Crystal record: Au2Ag3Cu2 (Cmmm)

The starting structure is a calculated one from the Alexandria database (agm005555910).

Method
Structure relaxed by r2SCAN in our DFT code. Relaxed separately: PBEsol (our DFT code) and the machine-learned potential PET-OMAD-S.

Computing times, on virtual CPUs of a shared Intel Xeon server
Method | k-points | One run
r2SCAN (our DFT code) | 14×10×10 | 2.5 min on 2 CPUs
r2SCAN (VASP) | 14×10×10 | not given
PBEsol (our DFT code) | 14×10×10 | 99 s on 2 CPUs
r2SCAN+SOC (our DFT code) | 14×10×10 | 2.1 min on 6 CPUs
HSE06 (our DFT code) | 13×10×10 | 73 s on 16 CPUs
HSE03 (our DFT code) | 13×10×10 | 88 s on 16 CPUs
PET-OMAD-S | n/a | under 1 s on 1 CPU
One run is the wall time to compute the 7-atom cell from scratch, at fixed geometry with those k-points, plus any analysis of its bands, orbitals and charges, which differs between methods.

The density of states is a broadened average over interpolated bands, and can be 20% or more from the value at the Fermi level itself.

Structure
The crystal is orthorhombic (Cmmm). Its primitive cell in JSON:
{"lattice_angstrom": [[0.0, 0.0, -2.832], [-4.132, 0.0, 0.0], [-2.066, 9.434, 0.0]], "species": ["Cu", "Cu", "Ag", "Ag", "Ag", "Au", "Au"], "fractional": [[0.0, 0.7846, 0.4309], [0.0, 0.2154, 0.5691], [0.5, 0.5, 0.0], [0.0, 0.9241, 0.1517], [0.0, 0.0759, 0.8483], [0.5, 0.6603, 0.6793], [0.5, 0.3397, 0.3207]]}

Properties
Property | Method and value
Formation energy (eV/atom) | r2SCAN gives −0.017, PBEsol gives −0.011, PET-OMAD-S gives −0.014
Volume per atom (Å³) | r2SCAN gives 15.77, PBEsol gives 15.30, PET-OMAD-S gives 15.26
Bulk modulus (GPa) | PBEsol gives 142, PET-OMAD-S gives 135
Density of states at E_F (states/eV per atom) | r2SCAN gives 0.27, PBEsol gives 0.29
Shear modulus (GPa) | PBEsol gives 41, PET-OMAD-S gives 39
Debye temperature from elasticity (K) | PBEsol gives 238, PET-OMAD-S gives 232
Highest phonon at Γ (cm⁻¹) | PBEsol gives 241, PET-OMAD-S gives 239

It has no band gap in r2SCAN. It has none in HSE06 or HSE03 either.

Stability
At 0 K, PBEsol finds no imaginary vibration at the zone centre.